Relaxed structures: HfZrO

In HfZrO, every Zr atom was replaced by Ti or Sn. Each began in the structure of HfZrO, and the atoms and the lattice relaxed within its symmetry.

HfZrO (P3m1), relaxed in SCAN+rVV10 (VASP):
{"group": "P3m1", "cell": {"a": 3.22, "c": 5.145}, "sites": [["Hf", "1b", "1/3", "2/3", 0.0024], ["O", "1a", 0, 0, 0.7474], ["Zr", "1c", "2/3", "1/3", 0.4756]]}

HfZrO (P3m1), relaxed in r2SCAN+rVV10 (our DFT code):
{"group": "P3m1", "cell": {"a": 3.229, "c": 5.165}, "sites": [["Hf", "1b", "1/3", "2/3", 0.0028], ["O", "1a", 0, 0, 0.7462], ["Zr", "1c", "2/3", "1/3", 0.4764]]}

HfTiO (P3m1), relaxed in r2SCAN (our DFT code):
{"group": "P3m1", "cell": {"a": 3.091, "c": 4.989}, "sites": [["Hf", "1b", "1/3", "2/3", 0.0146], ["O", "1a", 0, 0, 0.7315], ["Ti", "1c", "2/3", "1/3", 0.4793]]}

HfTiO (P3m1), relaxed in PBEsol (our DFT code):
{"group": "P3m1", "cell": {"a": 3.09, "c": 4.904}, "sites": [["Hf", "1b", "1/3", "2/3", 0.0103], ["O", "1a", 0, 0, 0.7291], ["Ti", "1c", "2/3", "1/3", 0.4859]]}

HfTiO (P3m1), relaxed in LDA (GPAW):
{"group": "P3m1", "cell": {"a": 3.068, "c": 4.847}, "sites": [["Hf", "1b", "1/3", "2/3", 0.0087], ["O", "1a", 0, 0, 0.7294], ["Ti", "1c", "2/3", "1/3", 0.4873]]}

HfTiO (P3m1), relaxed in SCAN+rVV10 (VASP):
{"group": "P3m1", "cell": {"a": 3.072, "c": 4.958}, "sites": [["Hf", "1b", "1/3", "2/3", 0.0144], ["O", "1a", 0, 0, 0.7321], ["Ti", "1c", "2/3", "1/3", 0.479]]}

HfTiO (P3m1), relaxed in r2SCAN+rVV10 (our DFT code):
{"group": "P3m1", "cell": {"a": 3.083, "c": 4.971}, "sites": [["Hf", "1b", "1/3", "2/3", 0.0142], ["O", "1a", 0, 0, 0.7313], ["Ti", "1c", "2/3", "1/3", 0.4799]]}

HfTiO (P3m1), relaxed in HSE06 (our DFT code):
{"group": "P3m1", "cell": {"a": 3.087, "c": 4.975}, "sites": [["Hf", "1b", "1/3", "2/3", 0.0152], ["O", "1a", 0, 0, 0.7314], ["Ti", "1c", "2/3", "1/3", 0.4787]]}

HfSnO (P3m1), relaxed in PBEsol (our DFT code):
{"group": "P3m1", "cell": {"a": 3.318, "c": 6.441}, "sites": [["Hf", "1b", "1/3", "2/3", 0.9852], ["O", "1a", 0, 0, 0.8698], ["Sn", "1c", "2/3", "1/3", 0.3705]]}

HfSnO (P3m1), relaxed in LDA (GPAW):
{"group": "P3m1", "cell": {"a": 3.303, "c": 6.221}, "sites": [["Hf", "1b", "1/3", "2/3", 0.9817], ["O", "1a", 0, 0, 0.8676], ["Sn", "1c", "2/3", "1/3", 0.3761]]}

HfSnO (P3m1), relaxed in SCAN+rVV10 (VASP):
{"group": "P3m1", "cell": {"a": 3.325, "c": 6.304}, "sites": [["Hf", "1b", "1/3", "2/3", 0.9817], ["O", "1a", 0, 0, 0.871], ["Sn", "1c", "2/3", "1/3", 0.3727]]}

HfSnO (P3m1), relaxed in r2SCAN+rVV10 (our DFT code):
{"group": "P3m1", "cell": {"a": 3.338, "c": 6.353}, "sites": [["Hf", "1b", "1/3", "2/3", 0.9829], ["O", "1a", 0, 0, 0.8693], ["Sn", "1c", "2/3", "1/3", 0.3731]]}

HfSnO (P3m1), relaxed in HSE06 (our DFT code):
{"group": "P3m1", "cell": {"a": 3.341, "c": 6.662}, "sites": [["Hf", "1b", "1/3", "2/3", 0.9876], ["O", "1a", 0, 0, 0.876], ["Sn", "1c", "2/3", "1/3", 0.3617]]}

HfTiO (P3m1), held on the lattice of HfZrO, relaxed in r2SCAN (our DFT code):
{"group": "P3m1", "cell": {"a": 3.237, "c": 5.185}, "sites": [["Hf", "1b", "1/3", "2/3", 0.0111], ["O", "1a", 0, 0, 0.7367], ["Ti", "1c", "2/3", "1/3", 0.4776]]}

HfTiO (P3m1), held on the lattice of HfZrO, relaxed in PBEsol (our DFT code):
{"group": "P3m1", "cell": {"a": 3.233, "c": 5.092}, "sites": [["Hf", "1b", "1/3", "2/3", 0.0048], ["O", "1a", 0, 0, 0.7327], ["Ti", "1c", "2/3", "1/3", 0.4878]]}

HfTiO (P3m1), held on the lattice of HfZrO, relaxed in LDA (GPAW):
{"group": "P3m1", "cell": {"a": 3.209, "c": 5.025}, "sites": [["Hf", "1b", "1/3", "2/3", 0.0015], ["O", "1a", 0, 0, 0.7328], ["Ti", "1c", "2/3", "1/3", 0.4911]]}

HfTiO (P3m1), held on the lattice of HfZrO, relaxed in SCAN+rVV10 (VASP):
{"group": "P3m1", "cell": {"a": 3.22, "c": 5.145}, "sites": [["Hf", "1b", "1/3", "2/3", 0.0101], ["O", "1a", 0, 0, 0.7359], ["Ti", "1c", "2/3", "1/3", 0.4794]]}

HfTiO (P3m1), held on the lattice of HfZrO, relaxed in r2SCAN+rVV10 (our DFT code):
{"group": "P3m1", "cell": {"a": 3.229, "c": 5.165}, "sites": [["Hf", "1b", "1/3", "2/3", 0.0105], ["O", "1a", 0, 0, 0.7363], ["Ti", "1c", "2/3", "1/3", 0.4786]]}

HfTiO (P3m1), held on the lattice of HfZrO, relaxed in HSE06 (our DFT code):
{"group": "P3m1", "cell": {"a": 3.236, "c": 5.163}, "sites": [["Hf", "1b", "1/3", "2/3", 0.0125], ["O", "1a", 0, 0, 0.7377], ["Ti", "1c", "2/3", "1/3", 0.4751]]}
